Relaxed structures: CoCu

Films of CoCu with (11-20) faces were cut to different thicknesses. Each has the bulk's composition, and bare surfaces. Indices refer to the conventional cell of the ordered crystal (R-3m). On the cubic axes of the simpler crystal in which Co and Cu aren't told apart, (11-20) is of the type {110}. The in-plane lattice was held at the bulk's, and all atoms relaxed.

The (11-20) surface of CoCu (R-3m), 3.7 Å film, spin-polarized, relaxed in PBE (GPAW):
6
Lattice="4.4837 -0.001 0 -1.3943 4.1016 0 0 0 15.4962" pbc="T T F"
Cu 0.8 4.036 6.502
Co 3.739 1.984 6.659
Cu 1.498 1.985 7.748
Co 3.042 4.035 7.748
Co 3.739 1.984 8.837
Cu 0.8 4.036 8.995

The (11-20) surface of CoCu (R-3m), 5.0 Å film, spin-polarized, relaxed in PBE (GPAW):
8
Lattice="4.4837 -0.001 0 -1.3943 4.1016 0 0 0 16.7444" pbc="T T F"
Cu 0.8 4.036 6.505
Co 3.739 1.984 6.699
Cu 1.498 1.985 7.682
Co 3.042 4.035 7.695
Co 3.739 1.984 9.049
Cu 0.8 4.036 9.062
Co 3.042 4.035 10.046
Cu 1.498 1.985 10.239

The (11-20) surface of CoCu (R-3m), 6.2 Å film, spin-polarized, relaxed in PBE (GPAW):
10
Lattice="4.4837 -0.001 0 -1.3943 4.1016 0 0 0 17.9925" pbc="T T F"
Cu 0.8 4.036 6.488
Co 3.739 1.984 6.68
Cu 1.498 1.985 7.675
Co 3.042 4.035 7.733
Co 3.739 1.984 8.996
Cu 0.8 4.036 8.996
Cu 1.498 1.985 10.317
Co 3.042 4.035 10.26
Co 3.739 1.984 11.313
Cu 0.8 4.036 11.504

The (11-20) surface of CoCu (R-3m), 7.5 Å film, spin-polarized, relaxed in PBE (GPAW):
12
Lattice="4.4837 -0.001 0 -1.3943 4.1016 0 0 0 19.2406" pbc="T T F"
Cu 0.8 4.036 6.486
Co 3.739 1.984 6.705
Cu 1.498 1.985 7.678
Co 3.042 4.035 7.707
Co 3.739 1.984 9.043
Cu 0.8 4.036 8.984
Co 3.042 4.035 10.197
Cu 1.498 1.985 10.257
Co 3.739 1.984 11.533
Cu 0.8 4.036 11.562
Co 3.042 4.035 12.535
Cu 1.498 1.985 12.755
